Relaxed structures: YScV2O8

Biaxial strain was applied to YScV2O8 in the (001) plane. Positive strain is tensile. The atoms and the rest of the lattice relaxed, so that the only stress is the imposed one.

YScV2O8 (I-4), relaxed in MS-PBEl (VASP):
{"group": "I-4", "cell": {"a": 4.99, "c": 11.019}, "sites": [["O", "8g", 0.1456, 0.2428, 0.8338], ["O", "8g", 0.1596, 0.7419, 0.4218], ["Sc", "2a", 0, 0, 0], ["V", "2b", 0, 0, 0.5], ["V", "2d", 0, 0.5, 0.75], ["Y", "2c", 0, 0.5, 0.25]]}

YScV2O8 (I-4), -1.5% biaxial strain in the (001) plane, relaxed in r2SCAN (our DFT code):
{"group": "I-4", "cell": {"a": 4.867, "c": 11.077}, "sites": [["O", "8g", 0.1478, 0.2433, 0.834], ["O", "8g", 0.1624, 0.7401, 0.4226], ["Sc", "2a", 0, 0, 0], ["V", "2b", 0, 0, 0.5], ["V", "2d", 0, 0.5, 0.75], ["Y", "2c", 0, 0.5, 0.25]]}

YScV2O8 (I-4), -1.5% biaxial strain in the (001) plane, relaxed in PBEsol (our DFT code):
{"group": "I-4", "cell": {"a": 4.849, "c": 11.007}, "sites": [["O", "8g", 0.1483, 0.2423, 0.8348], ["O", "8g", 0.1629, 0.739, 0.422], ["Sc", "2a", 0, 0, 0], ["V", "2b", 0, 0, 0.5], ["V", "2d", 0, 0.5, 0.75], ["Y", "2c", 0, 0.5, 0.25]]}

YScV2O8 (I-4), -1.5% biaxial strain in the (001) plane, relaxed in MS-PBEl (VASP):
{"group": "I-4", "cell": {"a": 4.916, "c": 11.189}, "sites": [["O", "8g", 0.1484, 0.2427, 0.8335], ["O", "8g", 0.1618, 0.74, 0.4226], ["Sc", "2a", 0, 0, 0], ["V", "2b", 0, 0, 0.5], ["V", "2d", 0, 0.5, 0.75], ["Y", "2c", 0, 0.5, 0.25]]}

YScV2O8 (I-4), -1.5% biaxial strain in the (001) plane, relaxed in LDA (CP2K):
{"group": "I-4", "cell": {"a": 4.806, "c": 10.857}, "sites": [["O", "8g", 0.1496, 0.2419, 0.8359], ["O", "8g", 0.1644, 0.7386, 0.4211], ["Sc", "2a", 0, 0, 0], ["V", "2b", 0, 0, 0.5], ["V", "2d", 0, 0.5, 0.75], ["Y", "2c", 0, 0.5, 0.25]]}

YScV2O8 (I-4), -0.75% biaxial strain in the (001) plane, relaxed in r2SCAN (our DFT code):
{"group": "I-4", "cell": {"a": 4.904, "c": 10.994}, "sites": [["O", "8g", 0.1466, 0.2433, 0.8341], ["O", "8g", 0.1615, 0.7412, 0.4222], ["Sc", "2a", 0, 0, 0], ["V", "2b", 0, 0, 0.5], ["V", "2d", 0, 0.5, 0.75], ["Y", "2c", 0, 0.5, 0.25]]}

YScV2O8 (I-4), -0.75% biaxial strain in the (001) plane, relaxed in PBEsol (our DFT code):
{"group": "I-4", "cell": {"a": 4.886, "c": 10.923}, "sites": [["O", "8g", 0.1471, 0.2423, 0.8348], ["O", "8g", 0.1621, 0.7402, 0.4217], ["Sc", "2a", 0, 0, 0], ["V", "2b", 0, 0, 0.5], ["V", "2d", 0, 0.5, 0.75], ["Y", "2c", 0, 0.5, 0.25]]}

YScV2O8 (I-4), -0.75% biaxial strain in the (001) plane, relaxed in MS-PBEl (VASP):
{"group": "I-4", "cell": {"a": 4.953, "c": 11.105}, "sites": [["O", "8g", 0.147, 0.2427, 0.8336], ["O", "8g", 0.1608, 0.741, 0.4222], ["Sc", "2a", 0, 0, 0], ["V", "2b", 0, 0, 0.5], ["V", "2d", 0, 0.5, 0.75], ["Y", "2c", 0, 0.5, 0.25]]}

YScV2O8 (I-4), -0.75% biaxial strain in the (001) plane, relaxed in LDA (CP2K):
{"group": "I-4", "cell": {"a": 4.843, "c": 10.777}, "sites": [["O", "8g", 0.1487, 0.2419, 0.8359], ["O", "8g", 0.1639, 0.7397, 0.4208], ["Sc", "2a", 0, 0, 0], ["V", "2b", 0, 0, 0.5], ["V", "2d", 0, 0.5, 0.75], ["Y", "2c", 0, 0.5, 0.25]]}

YScV2O8 (I-4), +0.75% biaxial strain in the (001) plane, relaxed in r2SCAN (our DFT code):
{"group": "I-4", "cell": {"a": 4.979, "c": 10.837}, "sites": [["O", "8g", 0.1436, 0.2433, 0.8344], ["O", "8g", 0.1591, 0.7434, 0.4214], ["Sc", "2a", 0, 0, 0], ["V", "2b", 0, 0, 0.5], ["V", "2d", 0, 0.5, 0.75], ["Y", "2c", 0, 0.5, 0.25]]}

YScV2O8 (I-4), +0.75% biaxial strain in the (001) plane, relaxed in PBEsol (our DFT code):
{"group": "I-4", "cell": {"a": 4.959, "c": 10.766}, "sites": [["O", "8g", 0.1443, 0.2424, 0.8351], ["O", "8g", 0.1599, 0.7424, 0.4208], ["Sc", "2a", 0, 0, 0], ["V", "2b", 0, 0, 0.5], ["V", "2d", 0, 0.5, 0.75], ["Y", "2c", 0, 0.5, 0.25]]}

YScV2O8 (I-4), +0.75% biaxial strain in the (001) plane, relaxed in MS-PBEl (VASP):
{"group": "I-4", "cell": {"a": 5.028, "c": 10.942}, "sites": [["O", "8g", 0.1438, 0.2428, 0.834], ["O", "8g", 0.158, 0.7429, 0.4214], ["Sc", "2a", 0, 0, 0], ["V", "2b", 0, 0, 0.5], ["V", "2d", 0, 0.5, 0.75], ["Y", "2c", 0, 0.5, 0.25]]}

YScV2O8 (I-4), +0.75% biaxial strain in the (001) plane, relaxed in LDA (CP2K):
{"group": "I-4", "cell": {"a": 4.916, "c": 10.626}, "sites": [["O", "8g", 0.1463, 0.2418, 0.836], ["O", "8g", 0.1622, 0.742, 0.4202], ["Sc", "2a", 0, 0, 0], ["V", "2b", 0, 0, 0.5], ["V", "2d", 0, 0.5, 0.75], ["Y", "2c", 0, 0.5, 0.25]]}

YScV2O8 (I-4), +1.5% biaxial strain in the (001) plane, relaxed in r2SCAN (our DFT code):
{"group": "I-4", "cell": {"a": 5.016, "c": 10.764}, "sites": [["O", "8g", 0.1418, 0.2434, 0.8347], ["O", "8g", 0.1575, 0.7445, 0.4209], ["Sc", "2a", 0, 0, 0], ["V", "2b", 0, 0, 0.5], ["V", "2d", 0, 0.5, 0.75], ["Y", "2c", 0, 0.5, 0.25]]}

YScV2O8 (I-4), +1.5% biaxial strain in the (001) plane, relaxed in PBEsol (our DFT code):
{"group": "I-4", "cell": {"a": 4.996, "c": 10.692}, "sites": [["O", "8g", 0.1425, 0.2424, 0.8353], ["O", "8g", 0.1583, 0.7436, 0.4204], ["Sc", "2a", 0, 0, 0], ["V", "2b", 0, 0, 0.5], ["V", "2d", 0, 0.5, 0.75], ["Y", "2c", 0, 0.5, 0.25]]}

YScV2O8 (I-4), +1.5% biaxial strain in the (001) plane, relaxed in MS-PBEl (VASP):
{"group": "I-4", "cell": {"a": 5.065, "c": 10.868}, "sites": [["O", "8g", 0.1417, 0.2429, 0.8343], ["O", "8g", 0.1562, 0.7439, 0.4208], ["Sc", "2a", 0, 0, 0], ["V", "2b", 0, 0, 0.5], ["V", "2d", 0, 0.5, 0.75], ["Y", "2c", 0, 0.5, 0.25]]}

YScV2O8 (I-4), +1.5% biaxial strain in the (001) plane, relaxed in LDA (CP2K):
{"group": "I-4", "cell": {"a": 4.952, "c": 10.556}, "sites": [["O", "8g", 0.1447, 0.2418, 0.8361], ["O", "8g", 0.1609, 0.7431, 0.4198], ["Sc", "2a", 0, 0, 0], ["V", "2b", 0, 0, 0.5], ["V", "2d", 0, 0.5, 0.75], ["Y", "2c", 0, 0.5, 0.25]]}

YScV2O8 (I-4), +1.5% biaxial strain in the (001) plane, other dimensions held, relaxed in r2SCAN (our DFT code):
{"group": "I-4", "cell": {"a": 5.016, "c": 10.914}, "sites": [["O", "8g", 0.1419, 0.2435, 0.8338], ["O", "8g", 0.1572, 0.7437, 0.4219], ["Sc", "2a", 0, 0, 0], ["V", "2b", 0, 0, 0.5], ["V", "2d", 0, 0.5, 0.75], ["Y", "2c", 0, 0.5, 0.25]]}

YScV2O8 (I-4), +1.5% biaxial strain in the (001) plane, other dimensions held, relaxed in PBEsol (our DFT code):
{"group": "I-4", "cell": {"a": 4.996, "c": 10.843}, "sites": [["O", "8g", 0.1424, 0.2425, 0.8344], ["O", "8g", 0.1578, 0.7427, 0.4213], ["Sc", "2a", 0, 0, 0], ["V", "2b", 0, 0, 0.5], ["V", "2d", 0, 0.5, 0.75], ["Y", "2c", 0, 0.5, 0.25]]}

YScV2O8 (I-4), +1.5% biaxial strain in the (001) plane, other dimensions held, relaxed in MS-PBEl (VASP):
{"group": "I-4", "cell": {"a": 5.065, "c": 11.019}, "sites": [["O", "8g", 0.1418, 0.243, 0.8333], ["O", "8g", 0.1559, 0.7433, 0.4218], ["Sc", "2a", 0, 0, 0], ["V", "2b", 0, 0, 0.5], ["V", "2d", 0, 0.5, 0.75], ["Y", "2c", 0, 0.5, 0.25]]}

YScV2O8 (I-4), +1.5% biaxial strain in the (001) plane, other dimensions held, relaxed in LDA (CP2K):
{"group": "I-4", "cell": {"a": 4.952, "c": 10.7}, "sites": [["O", "8g", 0.1442, 0.2418, 0.8352], ["O", "8g", 0.1599, 0.7421, 0.4207], ["Sc", "2a", 0, 0, 0], ["V", "2b", 0, 0, 0.5], ["V", "2d", 0, 0.5, 0.75], ["Y", "2c", 0, 0.5, 0.25]]}
